Magnetic moments of LaVO4 (I41/amd)

The starting structure is Materials Project mp-19162.

Method
VASP relaxed the atoms and the lattice in PBE+U, with PBE PAW potentials (O, V_pv, La), a 520 eV cutoff, Gaussian smearing of 0.05 eV, U = 3.25 eV on V d and 5×5×5 k-points along the computed cell's own vectors. r2SCAN was run once at that geometry, with no U, from the same starting spins. The spins are collinear and spin–orbit coupling is left out, so no moment has an orbital part. An atom's moment is the part within a sphere round it, so the atoms' moments needn't add up to the cell's.

Computing times, on virtual CPUs of a shared server
Method | k-points | Work | Runs | Total CPU time
PBE+U (VASP) | 5×5×5 | 1 cell of 12 atoms, relaxed | 5 | 2.6 h
r2SCAN (VASP) | 5×5×5 | 1 cell of 12 atoms, fixed geometry | 1 | 29 min
A total includes any relaxation, mostly from another method's geometry, and further runs for band edges, spin states, other properties or references, whose cells and meshes can differ.

The PBE+U formation energy is against the pure elements, each relaxed by the same method but with no U on V. It includes the fitted corrections of Wang et al. (2021) that the Materials Project uses: −0.687 eV for each O and −1.700 eV for each V. In a test on known compounds, such values lay typically 0.05 eV per atom from measured enthalpies, and over 0.18 in one case of ten. It doesn't show whether the crystal is stable against other compounds.

Structure
The crystal is tetragonal (I41/amd). Its 12-atom cell in extended XYZ format, in Å:
12
Lattice="-3.7682 3.7682 3.2992 3.7682 -3.7682 3.2992 3.7682 3.7682 -3.2992" pbc="T T T"
O 0 1.341 2.184
O 2.427 0 0.534
O 5.109 0 0.534
O 3.768 2.427 -1.116
O 1.341 0 4.415
O 3.768 -1.341 2.765
O 3.768 1.341 2.765
O 2.427 3.768 1.116
V 3.768 0 1.65
V 0 0 3.299
La 0 0 0
La 0 3.768 1.65

Spin moments in μB, in the same order of atoms:
PBE+U: 0.00 0.00 0.00 0.00 0.00 0.00 0.00 0.00 0.00 0.00 0.00 0.00
r2SCAN: 0.00 0.00 0.00 0.00 0.00 0.00 0.00 0.00 0.00 0.00 0.00 0.00

Results
Net spin moment of the 12-atom cell: PBE+U gives 0.00 μB, r2SCAN gives 0.00 μB
Formation energy: PBE+U gives −3.230 eV/atom
Volume: PBE+U gives 15.62 Å³ per atom

In PBE+U the state given has no atom with a moment of 0.1 μB or more, and a gap at the computed k-points. Its spins started with sizes of 3 μB on V. The crystal was first relaxed from a start with parallel spins, and two other patterns of signs were then tried at that geometry. Both ended with much the same moments as the first. An order that wasn't tried may lie lower. The relaxation kept the symmetry of the atoms and their starting spins. Any distortions of under 0.02 Å were then averaged out.

Experiment
The measured lattice constant a is 7.4569 Å (quoted by Errandonea et al., 2018), while PBE+U gives 7.536 Å. The measured lattice constant c is 6.5483 Å (quoted by Errandonea et al., 2018), while PBE+U gives 6.598 Å.